Relaxed structures: VCr7

In VCr7, a fraction x of the V atoms was replaced by Nb. Every composition used one cell of 24 atoms with 3 of these sites, and the atoms and the lattice relaxed.

VCr7 (Cmmm), relaxed in r2SCAN:
{"group": "Cmmm", "cell": {"a": 5.688, "b": 5.69, "c": 5.691}, "sites": [["Cr", "2b", 0, 0.5, 0], ["Cr", "2c", 0, 0.5, 0.5], ["Cr", "2d", 0, 0, 0.5], ["Cr", "8m", 0.25, 0.25, 0.2526], ["V", "2a", 0, 0, 0]]}

VCr7 (started in Cmmm), relaxed in PBEsol:
{"group": "C2/m", "cell": {"a": 5.657, "b": 5.657, "c": 5.66, "beta": 90.02}, "sites": [["Cr", "2b", 0, 0.5, 0], ["Cr", "2c", 0, 0, 0.5], ["Cr", "2d", 0, 0.5, 0.5], ["Cr", "8j", 0.25, 0.25, 0.7478], ["V", "2a", 0, 0, 0]]}

VCr7 (started in Cmmm), relaxed in HSE06:
{"group": "C2/m", "cell": {"a": 5.655, "b": 5.65, "c": 5.655, "beta": 90.03}, "sites": [["Cr", "2b", 0, 0.5, 0], ["Cr", "2c", 0, 0, 0.5], ["Cr", "2d", 0, 0.5, 0.5], ["Cr", "8j", 0.25, 0.25, 0.2533], ["V", "2a", 0, 0, 0]]}

NbV2Cr21 (C2/m), relaxed in PBEsol:
{"group": "C2/m", "cell": {"a": 12.733, "b": 5.693, "c": 8.055, "beta": 108.5}, "sites": [["Cr", "2b", 0, 0.5, 0], ["Cr", "2c", 0, 0, 0.5], ["Cr", "2d", 0, 0.5, 0.5], ["Cr", "4i", 0.1666, 0.5, 0.8323], ["Cr", "4i", 0.1686, 0, 0.3375], ["Cr", "4i", 0.1687, 0, 0.8312], ["Cr", "8j", 0.0011, 0.2531, 0.7448], ["Cr", "8j", 0.1664, 0.2499, 0.5836], ["Cr", "8j", 0.17, 0.2534, 0.0845], ["Nb", "2a", 0, 0, 0], ["V", "4i", 0.1661, 0.5, 0.3339]]}

NbV2Cr21 (C2/m), relaxed in HSE06:
{"group": "C2/m", "cell": {"a": 12.719, "b": 5.687, "c": 8.058, "beta": 108.53}, "sites": [["Cr", "2b", 0, 0.5, 0], ["Cr", "2c", 0, 0, 0.5], ["Cr", "2d", 0, 0.5, 0.5], ["Cr", "4i", 0.1665, 0.5, 0.8322], ["Cr", "4i", 0.1688, 0, 0.3377], ["Cr", "4i", 0.1691, 0, 0.8315], ["Cr", "8j", 0.0014, 0.2533, 0.7443], ["Cr", "8j", 0.1663, 0.2498, 0.584], ["Cr", "8j", 0.1705, 0.2539, 0.0842], ["Nb", "2a", 0, 0, 0], ["V", "4i", 0.1659, 0.5, 0.3338]]}

Nb2VCr21 (C2/m), relaxed in PBEsol:
{"group": "C2/m", "cell": {"a": 12.82, "b": 5.725, "c": 8.105, "beta": 108.58}, "sites": [["Cr", "2a", 0, 0, 0], ["Cr", "2c", 0, 0, 0.5], ["Cr", "2d", 0, 0.5, 0.5], ["Cr", "4i", 0.1645, 0.5, 0.3285], ["Cr", "4i", 0.1645, 0.5, 0.8353], ["Cr", "4i", 0.1667, 0, 0.8344], ["Cr", "8j", 0.0024, 0.2531, 0.7516], ["Cr", "8j", 0.1626, 0.2496, 0.587], ["Cr", "8j", 0.1673, 0.2532, 0.0787], ["Nb", "4i", 0.1676, 0, 0.3334], ["V", "2b", 0, 0.5, 0]]}

Nb2VCr21 (C2/m), relaxed in HSE06:
{"group": "C2/m", "cell": {"a": 12.805, "b": 5.722, "c": 8.111, "beta": 108.61}, "sites": [["Cr", "2a", 0, 0, 0], ["Cr", "2c", 0, 0, 0.5], ["Cr", "2d", 0, 0.5, 0.5], ["Cr", "4i", 0.1641, 0.5, 0.835], ["Cr", "4i", 0.1641, 0.5, 0.3282], ["Cr", "4i", 0.1668, 0, 0.8345], ["Cr", "8j", 0.0027, 0.2535, 0.7514], ["Cr", "8j", 0.162, 0.2493, 0.5874], ["Cr", "8j", 0.1675, 0.2536, 0.0782], ["Nb", "4i", 0.1678, 0, 0.3335], ["V", "2b", 0, 0.5, 0]]}

NbCr7 (C2/m), relaxed in r2SCAN:
{"group": "C2/m", "cell": {"a": 5.786, "b": 5.786, "c": 5.814, "beta": 90.03}, "sites": [["Cr", "2b", 0, 0.5, 0], ["Cr", "2c", 0, 0, 0.5], ["Cr", "2d", 0, 0.5, 0.5], ["Cr", "8j", 0.2499, 0.25, 0.7401], ["Nb", "2a", 0, 0, 0]]}

NbCr7 (C2/m), relaxed in PBEsol:
{"group": "C2/m", "cell": {"a": 5.752, "b": 5.754, "c": 5.78, "beta": 90.0}, "sites": [["Cr", "2b", 0, 0.5, 0], ["Cr", "2c", 0, 0, 0.5], ["Cr", "2d", 0, 0.5, 0.5], ["Cr", "8j", 0.2499, 0.25, 0.7405], ["Nb", "2a", 0, 0, 0]]}

NbCr7 (C2/m), relaxed in HSE06:
{"group": "C2/m", "cell": {"a": 5.752, "b": 5.753, "c": 5.777, "beta": 90.12}, "sites": [["Cr", "2b", 0, 0.5, 0], ["Cr", "2c", 0, 0, 0.5], ["Cr", "2d", 0, 0.5, 0.5], ["Cr", "8j", 0.2499, 0.2499, 0.7395], ["Nb", "2a", 0, 0, 0]]}
